Computed properties of SrCuAgSnSSe3 (P1)

This crystal was built from SrAg2GeSSe3 (P1) by replacing 50% of the Ag by Cu in an ordered pattern, then replacing Ge by Sn.

Our DFT code relaxed the cell in r2SCAN, with our DFT code's soft PAW datasets, plane waves to 500 eV, Gaussian smearing of 0.02 eV. That geometry also served for the hybrid HSE06 (VASP). A copy was also relaxed with PBEsol (our DFT code).

Computing times, on virtual CPUs of a shared AMD EPYC server
Method | k-points | One run
r2SCAN (our DFT code) | 6×5×5 | 3.4 min on 1 CPU
PBEsol (our DFT code) | 6×5×5 | 2.2 min on 1 CPU
r2SCAN+D3(BJ) (VASP) | 6×5×5 | not given
M08-SO (VASP) | 3×3×3 | not given
HSE06 (VASP) | 3×3×3 | not given
One run is the wall time to compute the 8-atom cell from scratch, at fixed geometry with those k-points, plus any analysis of its bands, orbitals and charges, which differs between methods.

The formation energy's elemental references include the S8 molecule.

Property | r2SCAN | HSE06 | PBEsol
Band gap (eV) | 0.63 | 1.17 | 0.32
Formation energy (eV/atom) | −0.829 | n/a | −0.687
Volume per atom (Å³) | 25.38 | n/a | 24.25
Bulk modulus (GPa) | n/a | n/a | 39
Harmonic-mean electron mass (m_e) | 0.328 | n/a | 0.314
Harmonic-mean hole mass (m_e) | 0.75 | n/a | n/a

In r2SCAN the gap is indirect. M08-SO typically makes a semiconductor's gap 1.7 eV too wide. The hybrid M08-SO in the program VASP disagrees on the band gap, giving 3.26 eV. Local-orbital PBEsol in the program GPAW disagrees on the harmonic-mean hole mass, giving 1.09 m_e.

At 0 K, r2SCAN finds no imaginary vibration at the zone centre, though PBEsol finds a vibration that is very soft or unstable.

The crystal is triclinic (P1). Its primitive cell in extended XYZ format, in Å:
8
Lattice="6.4343 -0.1392 -0.0444 -2.6721 5.8549 0.0615 -2.3307 -2.5429 5.4392" pbc="T T T"
S 3.401 3.773 1.073
Sn 0.985 3.555 1.07
Se -2.155 -0.405 4.545
Se 2.597 0.001 0.852
Se 0.135 2.438 3.187
Sr 1.035 -0.67 3.679
Cu 0.043 0.011 0.098
Ag -1.765 1.383 1.791